Relaxed structures: Zr2PdS4

In Zr2PdS4, one S atom in 16 was replaced by B or Se. All runs used one cell of 28 atoms, in which the atoms and the lattice relaxed.

Zr2PdS4 (I41/amd), relaxed in PBEsol:
{"group": "I4_1/amd", "origin": 2, "cell": {"a": 7.391, "c": 10.358}, "sites": [["Pd", "4b", 0, 0.25, 0.375], ["S", "16h", 0, 0.0101, 0.753], ["Zr", "8c", 0, 0, 0]]}

B substituting for S in Zr2PdS4 (I41/amd), 1 in 16, spin-polarized, relaxed in PBEsol:
28
Lattice="-5.1922 0 5.1922 -5.1992 0.0459 -5.1992 0.0459 -10.3046 0.0459" pbc="T T T"
Zr -3.94 -8.95 -3.94
S -3.913 -1.201 -3.913
S -3.823 -6.398 -3.823
S -6.495 -3.826 -3.801
Pd -7.751 -7.682 -2.559
Pd -2.334 -2.219 -2.334
Zr -1.355 -9.245 -1.355
S -3.905 -8.936 -1.381
S -6.569 -1.225 -1.377
S -1.324 -6.603 -1.324
Zr -3.853 -6.397 -1.279
S -8.993 -3.826 -1.303
Zr -6.445 -3.753 -1.253
S -6.415 -6.317 -1.223
S -3.846 -3.8 -1.226
B -1.143 -1.309 -1.143
Pd -0.008 -5.221 -0.008
Pd -5.191 0.011 0.001
S -1.291 -9.082 1.207
Zr -1.293 -1.325 1.247
S -6.573 -8.936 1.287
Zr -6.472 -6.397 1.339
S -3.923 -6.429 1.269
S -6.418 -3.8 1.346
S -3.851 -1.367 1.342
Zr -3.837 -3.88 1.355
S -3.985 -9.082 3.902
Zr -3.945 -1.325 3.899

B substituting for S in Zr2PdS4 (I41/amd), 1 in 16, spin-polarized, relaxed in r2SCAN:
28
Lattice="-5.2586 0 5.2586 -5.2674 0.0282 -5.2674 0.0285 -10.4277 0.0285" pbc="T T T"
Zr -3.992 -9.076 -3.992
S -3.983 -1.234 -3.983
S -3.877 -6.506 -3.877
S -6.609 -3.881 -3.852
Pd -7.861 -7.789 -2.603
Pd -2.343 -2.219 -2.343
Zr -1.362 -9.341 -1.362
S -3.948 -9.06 -1.416
S -1.364 -6.656 -1.364
S -9.111 -3.881 -1.351
S -6.676 -1.277 -1.418
Zr -3.912 -6.506 -1.309
Zr -6.545 -3.818 -1.286
S -6.496 -6.403 -1.238
S -3.927 -3.883 -1.244
B -1.164 -1.278 -1.164
Pd -0.013 -5.268 -0.013
Pd -5.283 -0.011 -0.024
S -1.296 -9.194 1.216
Zr -1.314 -1.336 1.24
S -6.674 -9.06 1.311
Zr -6.567 -6.506 1.346
S -3.995 -6.496 1.264
S -6.502 -3.883 1.331
Zr -3.901 -3.923 1.358
S -3.9 -1.391 1.359
Zr -4.019 -1.336 3.944
S -4.042 -9.194 3.962

Se substituting for S in Zr2PdS4 (I41/amd), 1 in 16, relaxed in PBEsol:
28
Lattice="-5.2459 0 5.2459 -5.2374 0.0082 -5.2374 0.0083 -10.3843 0.0083" pbc="T T T"
Pd -5.223 -5.169 -5.223
S -6.476 -9.101 -3.965
S -3.992 -1.234 -3.992
Zr -3.913 -9.067 -3.913
S -3.865 -6.511 -3.865
S -6.596 -3.845 -3.866
Zr -6.546 -1.277 -3.875
Pd -2.74 -2.72 -2.74
S -1.36 -6.481 -1.36
S -9.112 -3.845 -1.351
S -3.857 -9.044 -1.347
Zr -1.289 -9.024 -1.289
Zr -3.926 -6.489 -1.299
Zr -6.554 -3.904 -1.308
Zr -9.121 -1.277 -1.3
S -6.572 -1.333 -1.326
Se -1.311 -1.311 -1.311
S -9.211 -9.101 -1.23
S -6.491 -6.464 -1.245
S -3.998 -3.937 -1.231
Pd -5.215 -10.366 0.031
S -6.477 -3.937 1.248
Zr -6.544 -6.489 1.319
S -3.98 -6.454 1.266
Zr -3.923 -3.895 1.322
S -6.593 -9.044 1.389
S -3.868 -1.324 1.378
Pd -2.621 -7.79 2.625

Se substituting for S in Zr2PdS4 (I41/amd), 1 in 16, relaxed in r2SCAN:
28
Lattice="-5.3002 0 5.3002 -5.2912 0.0092 -5.2912 0.0093 -10.5321 0.0093" pbc="T T T"
Pd -5.277 -5.243 -5.277
S -6.536 -9.245 -4.011
Zr -3.953 -9.195 -3.953
S -4.037 -1.235 -4.037
S -3.898 -6.617 -3.898
S -6.669 -3.885 -3.896
Zr -6.611 -1.296 -3.918
Pd -2.771 -2.759 -2.771
S -3.892 -9.153 -1.365
S -1.378 -6.593 -1.378
S -9.196 -3.885 -1.369
Zr -1.303 -9.155 -1.303
Zr -3.966 -6.579 -1.311
S -6.552 -6.538 -1.252
Zr -6.618 -3.956 -1.318
S -6.648 -1.364 -1.348
Zr -9.218 -1.296 -1.311
Se -1.321 -1.317 -1.321
S -9.311 -9.245 -1.236
S -4.042 -4.007 -1.238
Pd -5.268 -10.515 0.032
Zr -6.611 -6.579 1.334
S -4.025 -6.528 1.275
S -6.538 -4.007 1.259
Zr -3.964 -3.949 1.337
S -6.666 -9.153 1.408
S -3.9 -1.357 1.401
Pd -2.649 -7.902 2.651
